Relaxed structures: CuI

In CuI, every I atom was replaced by Cl or Br. Each began in the structure of CuI, and the atoms and the lattice relaxed within its symmetry.

CuI (F-43m), relaxed in PBEsol+D3(BJ) (GPAW):
{"group": "F-43m", "cell": {"a": 5.896}, "sites": [["Cu", "4c", 0.25, 0.25, 0.25], ["I", "4a", 0, 0, 0]]}

CuI (F-43m), relaxed in revTPSS (VASP):
{"group": "F-43m", "cell": {"a": 6.011}, "sites": [["Cu", "4c", 0.25, 0.25, 0.25], ["I", "4a", 0, 0, 0]]}

CuCl (F-43m), relaxed in PBEsol+D3(BJ) (GPAW):
{"group": "F-43m", "cell": {"a": 5.254}, "sites": [["Cl", "4a", 0, 0, 0], ["Cu", "4c", 0.25, 0.25, 0.25]]}

CuCl (F-43m), relaxed in revTPSS (VASP):
{"group": "F-43m", "cell": {"a": 5.384}, "sites": [["Cl", "4a", 0, 0, 0], ["Cu", "4c", 0.25, 0.25, 0.25]]}

CuBr (F-43m), relaxed in PBEsol+D3(BJ) (GPAW):
{"group": "F-43m", "cell": {"a": 5.546}, "sites": [["Br", "4a", 0, 0, 0], ["Cu", "4c", 0.25, 0.25, 0.25]]}

CuBr (F-43m), relaxed in revTPSS (VASP):
{"group": "F-43m", "cell": {"a": 5.67}, "sites": [["Br", "4a", 0, 0, 0], ["Cu", "4c", 0.25, 0.25, 0.25]]}
